Relaxed structures: Sn2SiGeO8

Biaxial strain was applied to Sn2SiGeO8 in the (001) plane. Positive strain is tensile. Indices refer to the conventional cell of the ordered crystal (Pmmm). The atoms and the rest of the lattice relaxed, so that the only stress is the imposed one.

Sn2SiGeO8 (Pmmm), unstable to distortion according to a learned potential, relaxed in AM05 (SIESTA):
{"group": "Pmmm", "cell": {"a": 3.045, "b": 6.463, "c": 6.591}, "sites": [["Ge", "1a", 0, 0, 0], ["O", "2o", 0.5, 0.1818, 0], ["O", "2p", 0.5, 0.2817, 0.5], ["O", "2q", 0, 0, 0.3194], ["O", "2r", 0, 0.5, 0.197], ["Si", "1d", 0.5, 0, 0.5], ["Sn", "1f", 0.5, 0.5, 0], ["Sn", "1g", 0, 0.5, 0.5]]}

Sn2SiGeO8 (Pmmm), -1% biaxial strain in the (001) plane, relaxed in AM05 (SIESTA):
{"group": "Pmmm", "cell": {"a": 3.015, "b": 6.398, "c": 6.614}, "sites": [["Ge", "1a", 0, 0, 0], ["O", "2o", 0.5, 0.1819, 0], ["O", "2p", 0.5, 0.2812, 0.5], ["O", "2q", 0, 0, 0.3195], ["O", "2r", 0, 0.5, 0.1979], ["Si", "1d", 0.5, 0, 0.5], ["Sn", "1f", 0.5, 0.5, 0], ["Sn", "1g", 0, 0.5, 0.5]]}

Sn2SiGeO8 (Pmmm), -0.5% biaxial strain in the (001) plane, relaxed in PBEsol (Quantum ESPRESSO):
{"group": "Pmmm", "cell": {"a": 2.991, "b": 6.382, "c": 6.548}, "sites": [["Ge", "1a", 0, 0, 0], ["O", "2o", 0.5, 0.1822, 0], ["O", "2p", 0.5, 0.2812, 0.5], ["O", "2q", 0, 0, 0.3176], ["O", "2r", 0, 0.5, 0.1982], ["Si", "1d", 0.5, 0, 0.5], ["Sn", "1f", 0.5, 0.5, 0], ["Sn", "1g", 0, 0.5, 0.5]]}

Sn2SiGeO8 (Pmmm), -0.5% biaxial strain in the (001) plane, relaxed in AM05 (SIESTA):
{"group": "Pmmm", "cell": {"a": 3.03, "b": 6.431, "c": 6.602}, "sites": [["Ge", "1a", 0, 0, 0], ["O", "2o", 0.5, 0.1819, 0], ["O", "2p", 0.5, 0.2814, 0.5], ["O", "2q", 0, 0, 0.3194], ["O", "2r", 0, 0.5, 0.1974], ["Si", "1d", 0.5, 0, 0.5], ["Sn", "1f", 0.5, 0.5, 0], ["Sn", "1g", 0, 0.5, 0.5]]}

Sn2SiGeO8 (Pmmm), +0.5% biaxial strain in the (001) plane, relaxed in PBEsol (Quantum ESPRESSO):
{"group": "Pmmm", "cell": {"a": 3.021, "b": 6.446, "c": 6.524}, "sites": [["Ge", "1a", 0, 0, 0], ["O", "2o", 0.5, 0.1821, 0], ["O", "2p", 0.5, 0.2816, 0.5], ["O", "2q", 0, 0, 0.3175], ["O", "2r", 0, 0.5, 0.1973], ["Si", "1d", 0.5, 0, 0.5], ["Sn", "1f", 0.5, 0.5, 0], ["Sn", "1g", 0, 0.5, 0.5]]}

Sn2SiGeO8 (Pmmm), +0.5% biaxial strain in the (001) plane, relaxed in AM05 (SIESTA):
{"group": "Pmmm", "cell": {"a": 3.06, "b": 6.495, "c": 6.58}, "sites": [["Ge", "1a", 0, 0, 0], ["O", "2o", 0.5, 0.1818, 0], ["O", "2p", 0.5, 0.2819, 0.5], ["O", "2q", 0, 0, 0.3194], ["O", "2r", 0, 0.5, 0.1965], ["Si", "1d", 0.5, 0, 0.5], ["Sn", "1f", 0.5, 0.5, 0], ["Sn", "1g", 0, 0.5, 0.5]]}

Sn2SiGeO8 (Pmmm), +1% biaxial strain in the (001) plane, relaxed in AM05 (SIESTA):
{"group": "Pmmm", "cell": {"a": 3.076, "b": 6.527, "c": 6.57}, "sites": [["Ge", "1a", 0, 0, 0], ["O", "2o", 0.5, 0.1817, 0], ["O", "2p", 0.5, 0.2821, 0.5], ["O", "2q", 0, 0, 0.3193], ["O", "2r", 0, 0.5, 0.1961], ["Si", "1d", 0.5, 0, 0.5], ["Sn", "1f", 0.5, 0.5, 0], ["Sn", "1g", 0, 0.5, 0.5]]}

Sn2SiGeO8 (Pmmm), +1% biaxial strain in the (001) plane, other dimensions held, relaxed in PBEsol (Quantum ESPRESSO):
{"group": "Pmmm", "cell": {"a": 3.036, "b": 6.478, "c": 6.536}, "sites": [["Ge", "1a", 0, 0, 0], ["O", "2o", 0.5, 0.182, 0], ["O", "2p", 0.5, 0.282, 0.5], ["O", "2q", 0, 0, 0.3179], ["O", "2r", 0, 0.5, 0.1969], ["Si", "1d", 0.5, 0, 0.5], ["Sn", "1f", 0.5, 0.5, 0], ["Sn", "1g", 0, 0.5, 0.5]]}

Sn2SiGeO8 (Pmmm), +1% biaxial strain in the (001) plane, other dimensions held, relaxed in AM05 (SIESTA):
{"group": "Pmmm", "cell": {"a": 3.076, "b": 6.527, "c": 6.591}, "sites": [["Ge", "1a", 0, 0, 0], ["O", "2o", 0.5, 0.1816, 0], ["O", "2p", 0.5, 0.2823, 0.5], ["O", "2q", 0, 0, 0.3197], ["O", "2r", 0, 0.5, 0.1962], ["Si", "1d", 0.5, 0, 0.5], ["Sn", "1f", 0.5, 0.5, 0], ["Sn", "1g", 0, 0.5, 0.5]]}
